Trigonal As3SeS2Cl3 from first principles

As3SeS2Cl3 was derived from AsSeCl (P3m1) by replacing 66.7% of the Se by S in an ordered pattern.

Method
Structure relaxed by rVV10 in our DFT code. Relaxed separately: the hybrid HSE06+D3(BJ) (our DFT code) and the machine-learned potential MACE-MPA-0+D3(BJ).

Computing times, on virtual CPUs of a shared AMD EPYC server
Method | k-points | One run
rVV10 (our DFT code) | 5×5×5 | 44 s on 1 CPU
r2SCAN+D3(BJ) (VASP) | 5×5×5 | not given
DD-r2SCANH (VASP) | 3×3×3 | not given
HSE06+D3(BJ) (our DFT code) | 3×3×3 | 66 s on 1 CPU
MACE-MPA-0+D3(BJ) | n/a | under 1 s on 1 CPU
One run is the wall time to compute the 9-atom cell from scratch, at fixed geometry with those k-points, plus any analysis of its bands, orbitals and charges, which differs between methods. One run of DD-r2SCANH (VASP) leaves out the run for its permittivity. Semilocal runs correct the energies, forces and stresses of HSE06+D3(BJ) (our DFT code) for a coarse k-mesh, and a single run's time leaves them out.

The formation energy's elemental references include the S8 molecule. HSE06+D3(BJ) (our DFT code): In tests on layered crystals, this functional made a layer's own lattice about 1% too small, and put the layers about 3% too close. The HSE06+D3(BJ) k-mesh is coarse, which can put its gap about 0.05 eV off. The geometry comes from the rVV10 functional, which tends to make lattice constants too large, by up to about 3%.

Properties
Property | rVV10 | HSE06+D3(BJ) | MACE-MPA-0+D3(BJ)
Band gap (eV) | 1.22 | 1.88 | n/a
Formation energy (eV/atom) | −0.506 | −0.397 | −0.458
Volume per atom (Å³) | 23.62 | 22.06 | 25.11
Bulk modulus (GPa) | 33 | n/a | n/a
Harmonic-mean electron mass (m_e) | 0.431 | 0.374 | n/a
Harmonic-mean hole mass (m_e) | 0.90 | 0.90 | n/a

In rVV10 the gap is indirect; the valence edge is mainly S p, Se p and Cl p; the conduction edge is mainly As p. The cohesive energies that follow leave out zero-point motion and spin-orbit coupling. Auxiliary-field quantum Monte Carlo (AFQMC, in our DFT code with VASP) gives a cohesive energy of 2.75 ± 0.08 eV/atom at the rVV10 geometry, while PBEsol gives 3.14, r2SCAN gives 2.69, Hartree-Fock gives 0.61 and the RPA on Hartree-Fock's orbitals gives 2.19.

Stability
At 0 K, rVV10 finds no imaginary vibration at the zone centre, though r2SCAN+D3(BJ) in the program VASP finds it unstable, with imaginary vibration at the zone centre (down to 33i cm⁻¹).

Structure
The crystal is trigonal (R3). Its primitive cell in fractional coordinates:
a, b, c = 6.425, 6.425, 7.009 Å; α, β, γ = 117.28°, 117.28°, 60°
Cl 0.2356 0.912 0.7184
Cl 0.5786 0.2376 0.7184
Cl 0.9042 0.5689 0.7184
As 0.0033 0.9994 0.0099
As 0.3405 0.3366 0.0099
As 0.6661 0.6738 0.0099
S 0.4114 0.7447 0.2342
S 0.7445 0.0778 0.2334
Se 0.0876 0.4209 0.2627

As has 3 Cl at 2.75 to 2.76, 2 S at 2.51 and 1 Se at 2.64 Å.